Computed properties of Ta2HfC2Si (I4mm)

This crystal was modelled from Ta2NbC2Si (I4mm; itself made from TaC by substitution) by replacing Nb by Hf.

The geometry is from r2SCAN (500 eV cutoff) under symmetry constraints. Values from the hybrid HSE06 and PBEsol follow a separate relaxation.

Computing times, on virtual CPUs of a shared AMD EPYC server
Method | k-points | One run
r2SCAN | 13×13×13 | 2.1 min on 1 CPU
PBEsol | 13×13×13 | 91 s on 1 CPU
r2SCAN+SOC | 13×13×13 | 2.2 min on 2 CPUs
HSE06 | 11×11×11 | 65 s on 12 CPUs
HISS | 11×11×11 | 95 s on 12 CPUs
One run is the wall time to compute the 6-atom cell from scratch, at fixed geometry with those k-points, plus any analysis of its bands, orbitals and charges, which differs between methods.

The formation energy's elemental references include diamond-cubic C. HSE06 tends to make a metal's bands too wide and its moments too large, so a GGA is often nearer to measurement. The density of states is a broadened average over interpolated bands, and can be 20% or more from the value at the Fermi level itself.

data_Ta2HfC2Si
_symmetry_space_group_name_H-M 'I4mm'
_symmetry_Int_Tables_number 107
_cell_length_a 3.116
_cell_length_b 3.116
_cell_length_c 17.918
_cell_angle_alpha 90
_cell_angle_beta 90
_cell_angle_gamma 90
loop_
_atom_site_label
_atom_site_fract_x
_atom_site_fract_y
_atom_site_fract_z
C1 0 0 0.1799
C2 0 0 0.8117
Si1 0 0 0.4594
Hf1 0 0 0.6833
Ta1 0 0 0.0584
Ta2 0 0 0.3074

Formation energy (eV/atom): r2SCAN gives −0.407, HSE06 gives −0.391, PBEsol gives −0.367
Volume per atom (Å³): r2SCAN gives 14.50, HSE06 gives 14.45, PBEsol gives 14.21
Bulk modulus (GPa): HSE06 gives 199, PBEsol gives 195
Density of states at E_F (states/eV per atom): r2SCAN gives 0.32, HSE06 gives 0.22, PBEsol gives 0.39
Shear modulus (GPa): HSE06 gives 120, PBEsol gives 95
Debye temperature from elasticity (K): HSE06 gives 440, PBEsol gives 394

It has no band gap in r2SCAN. It has none in HSE06 or HISS either.

At 0 K, r2SCAN finds no imaginary vibration at the zone centre, though the machine-learned potential PET-MAD-S 1.6 finds a vibration that is very soft or unstable.